Orthorhombic MgRuZn from first principles

MgRuZn was built from MgIrZn (Amm2) by replacing Ir by Ru.

Method
We optimised the atoms and lattice with plane-wave PBEsol in VASP, keeping the symmetry. For comparison we relaxed it with the machine-learned potential PET-OMat-S.

Computing times, on virtual CPUs of a shared Intel Xeon server
Method | k-points | One run
PBEsol (VASP) | 11×8×11 | not given
r2SCAN (VASP) | 11×8×11 | not given
PET-OMat-S | n/a | under 1 s on 1 CPU
PBEsol+DMFT (w2dynamics) | 14×8×14 | 11 min on 8 CPUs
One run is the wall time to compute the 6-atom cell from scratch, at fixed geometry with those k-points, plus any analysis of its bands, orbitals and charges, which differs between methods. DMFT's k-points and times are for primitive cells, which can have fewer atoms, and one run covers its bands and all the iterations of its loop.

The density of states is a broadened average over interpolated bands, and can be 20% or more from the value at the Fermi level itself.

Properties
Property | PBEsol | PET-OMat-S
Formation energy (eV/atom) | 0.054 | 0.016
Volume per atom (Å³) | 14.53 | 15.10
Bulk modulus (GPa) | n/a | 126
Density of states within 0.4 eV of E_F (states/eV per atom) | 0.74 | n/a

It has no band gap in PBEsol, and the states at the Fermi level are mainly Ru d. Dynamical mean-field theory (PBEsol+DMFT in w2dynamics; U = 4.7 eV and J = 0.62 eV on Ru d) describes the paramagnet at 600 K. Such results depend on U and J. The paramagnet is a Fermi liquid. It has a mass enhancement of 1.4 and no large unscreened d moment.

Stability
At 0 K, PET-OMat-S finds it unstable, with imaginary vibration in a supercell of 48 atoms (down to 60i cm⁻¹). In PBEsol it is unstable against its elements.

Structure
data_MgRuZn
_symmetry_space_group_name_H-M 'Amm2'
_symmetry_Int_Tables_number 38
_cell_length_a 4.441
_cell_length_b 2.746
_cell_length_c 14.303
_cell_angle_alpha 90
_cell_angle_beta 90
_cell_angle_gamma 90
loop_
_atom_site_label
_atom_site_fract_x
_atom_site_fract_y
_atom_site_fract_z
Mg1 0 0 0.0089
Mg2 0.5 0 0.7868
Zn1 0 0 0.3399
Zn2 0.5 0 0.1173
Ru1 0 0 0.6778
Ru2 0.5 0 0.4514